Relaxed structures: Zr4AuGe

Films of Zr4AuGe with (101) faces were cut to different thicknesses. Each has the bulk's composition, and bare surfaces. Indices refer to the conventional cell of the ordered crystal (P4/mcc). The in-plane lattice was held at the bulk's, and all atoms relaxed.

Zr4AuGe (P4/mcc), relaxed in PBEsol (Quantum ESPRESSO):
{"group": "P4/mcc", "cell": {"a": 6.674, "c": 5.377}, "sites": [["Au", "2a", 0, 0, 0.25], ["Ge", "2c", 0.5, 0.5, 0.25], ["Zr", "8m", 0.1582, 0.3499, 0]]}

The (101) surface of Zr4AuGe (P4/mcc), 4.2 Å film, relaxed in r2SCAN (VASP):
12
Lattice="6.701 0 0 0 8.6849 0 0 0 15.9302" pbc="T T F"
Ge 3.311 3.562 6.568
Zr 4.1 0.844 6.673
Zr 1.179 5.25 6.8
Au 0.001 7.969 6.795
Zr 4.368 6.077 7.367
Zr 1.179 1.903 7.645
Zr 5.522 3.374 8.285
Zr 2.333 7.885 8.563
Zr 5.522 0.027 9.13
Au 6.7 5.993 9.136
Zr 2.601 4.432 9.257
Ge 3.39 1.714 9.362

The (101) surface of Zr4AuGe (P4/mcc), 4.2 Å film, relaxed in PBEsol (Quantum ESPRESSO):
12
Lattice="6.6743 0 0 0 8.5707 0 0 0 15.9302" pbc="T T F"
Ge 3.301 3.498 6.599
Zr 4.103 0.804 6.701
Zr 1.172 5.173 6.787
Au 0.008 7.86 6.823
Zr 4.347 6.003 7.376
Zr 1.17 1.872 7.636
Zr 5.504 3.335 8.294
Zr 2.327 7.775 8.554
Zr 5.502 0.034 9.143
Au 6.666 5.918 9.108
Zr 2.571 4.403 9.23
Ge 3.373 1.709 9.331

The (101) surface of Zr4AuGe (P4/mcc), 6.3 Å film, relaxed in r2SCAN (VASP):
18
Lattice="6.701 0 0 0 8.6849 0 0 0 18.0228" pbc="T T F"
Zr 4.217 0.887 6.64
Zr 1.279 5.364 6.72
Au 6.637 7.965 6.694
Ge 3.375 3.555 6.79
Zr 1.038 1.858 7.423
Zr 4.4 6.126 7.366
Zr 2.351 7.84 8.599
Zr 5.599 3.4 8.745
Ge 3.298 1.786 9.011
Au 6.695 6.129 9.011
Zr 5.599 0.173 9.278
Zr 2.351 4.418 9.424
Zr 1.038 1.715 10.6
Zr 4.4 6.131 10.657
Ge 3.375 0.018 11.233
Au 6.637 4.293 11.329
Zr 1.279 6.893 11.303
Zr 4.217 2.686 11.383

The (101) surface of Zr4AuGe (P4/mcc), 6.3 Å film, relaxed in PBEsol (Quantum ESPRESSO):
18
Lattice="6.6743 0 0 0 8.5707 0 0 0 18.0228" pbc="T T F"
Zr 4.202 0.821 6.673
Au 6.609 7.836 6.746
Ge 3.363 3.47 6.823
Zr 1.268 5.258 6.759
Zr 1.035 1.812 7.439
Zr 4.363 6.028 7.392
Zr 2.351 7.731 8.605
Zr 5.587 3.361 8.722
Ge 3.298 1.763 9.011
Au 6.663 6.048 9.011
Zr 5.587 0.165 9.3
Zr 2.351 4.366 9.418
Zr 1.035 1.713 10.584
Zr 4.363 6.068 10.631
Ge 3.363 0.056 11.199
Zr 4.202 2.705 11.35
Au 6.609 4.261 11.277
Zr 1.268 6.839 11.264

The (101) surface of Zr4AuGe (P4/mcc), 8.4 Å film, relaxed in r2SCAN (VASP):
24
Lattice="6.701 0 0 0 8.6849 0 0 0 20.1154" pbc="T T F"
Zr 4.201 0.92 6.672
Ge 3.373 3.587 6.706
Zr 1.188 5.284 6.687
Au 6.585 7.959 6.686
Zr 1.098 1.827 7.436
Zr 4.366 6.131 7.414
Zr 5.672 3.399 8.537
Zr 2.279 7.902 8.563
Au 0.006 6.142 8.976
Ge 3.35 1.839 9.088
Zr 5.631 0.146 9.346
Zr 2.359 4.476 9.367
Zr 4.342 6.078 10.748
Zr 1.07 1.722 10.77
Ge 3.351 0.03 11.027
Au 6.695 4.412 11.139
Zr 4.422 2.652 11.553
Zr 1.029 7.154 11.578
Zr 5.603 0.041 12.679
Zr 2.335 4.423 12.701
Zr 2.5 0.949 13.443
Au 0.116 2.595 13.429
Zr 5.513 5.27 13.428
Ge 3.328 6.967 13.409

The (101) surface of Zr4AuGe (P4/mcc), 8.4 Å film, relaxed in PBEsol (Quantum ESPRESSO):
24
Lattice="6.6743 0 0 0 8.5707 0 0 0 20.1154" pbc="T T F"
Zr 4.191 0.868 6.709
Zr 1.198 5.209 6.727
Ge 3.369 3.521 6.757
Au 6.577 7.851 6.751
Zr 1.098 1.808 7.455
Zr 4.346 6.05 7.459
Zr 5.647 3.363 8.544
Zr 2.274 7.806 8.572
Au 0.006 6.068 8.997
Ge 3.342 1.826 9.09
Zr 5.604 0.155 9.361
Zr 2.346 4.423 9.375
Zr 4.328 5.992 10.741
Zr 1.07 1.689 10.755
Ge 3.333 0.018 11.025
Au 6.668 4.347 11.118
Zr 4.4 2.609 11.543
Zr 1.027 7.052 11.572
Zr 5.576 0.037 12.66
Zr 2.328 4.365 12.656
Zr 2.484 0.976 13.406
Au 0.097 2.563 13.364
Zr 5.476 5.205 13.389
Ge 3.306 6.894 13.358
